MoNi2Ru (P4/mmm)

MoNi2Ru was modelled from MoNi2Al (P4/mmm) by replacing Al by Ru.

Method
The geometry is from r2SCAN (our DFT code, 500 eV cutoff) under symmetry constraints. Values from PBEsol (our DFT code) follow a separate relaxation.

Computing times, on virtual CPUs of a shared AMD EPYC server
Method | k-points | One run
r2SCAN (our DFT code) | 13×13×5 | 28 s on 1 CPU
PBEsol (our DFT code) | 13×13×5 | 20 s on 1 CPU
r2SCAN+SOC (our DFT code) | 13×13×5 | 38 s on 1 CPU
HSE06 (our DFT code) | 11×11×4 | 37 s on 2 CPUs
One run is the wall time to compute the 4-atom cell from scratch, at fixed geometry with those k-points, plus any analysis of its bands, orbitals and charges, which differs between methods.

The properties listed below are for a state with no moment on Ni. The plasma energy is the unscreened one, from the bands' slopes on the Fermi surface, which was sampled on a fine grid of its own, and not on the k-mesh. It is not the plasmon's energy, which is shifted by transitions between bands. Among metals that have been measured, Drude fits to optical data mostly come within 10% of such values for simple and noble metals. They are up to about 40% lower for transition metals and their compounds, and lower still for strongly correlated ones. The mean over directions is a root mean square. The resistivity is only the part that phonons cause in a perfect, ordered crystal, by the Boltzmann equation with harmonic phonons and no thermal expansion. In tests, half of 74 compounds measured 1.1 to 2 times r2SCAN's value, or 1.2 to 2.1 times PBEsol's, in part from their defects. A quarter measured more, carbides often several times as much, and a few about a third less than was computed. With a mean free path under about 3 nm a real metal's resistivity begins to saturate. That is left out, and may be why PBEsol puts titanium's and vanadium's about 25% high. Vanadium's is 60% high in r2SCAN, which makes its coupling too strong. The mean over directions is the inverse of the mean conductivity, and is near a polycrystal's value.

Structure
The crystal is tetragonal (P4/mmm). Its primitive cell in extended XYZ format, in Å:
4
Lattice="2.5739 0 0 0 2.5739 0 0 0 7.5508" pbc="T T T"
Ru 1.287 1.287 3.775
Ni 0 0 1.947
Ni 0 0 5.604
Mo 1.287 1.287 0

Properties
Property | r2SCAN | PBEsol
Formation energy (eV/atom) | 0.143 | 0.095
Volume per atom (Å³) | 12.51 | 12.35
Resistivity from phonons at 300 K (mean over directions), in μΩ cm | n/a | 22.0
Drude plasma energy (mean over directions), in eV | 6.42 | 6.47

It has no band gap in r2SCAN, and the states at the Fermi level are mainly Ni d, Ru d and Mo d. It has none in HSE06 either. Local-orbital BLYP in the program SIESTA disagrees on the volume per atom, giving 13.39 Å³.

Stability
At 0 K, r2SCAN finds an imaginary vibration in a supercell of 288 atoms, which may only come from too few k-points, though PBEsol finds no imaginary vibration in a supercell of 200 atoms. In r2SCAN it is unstable against its elements.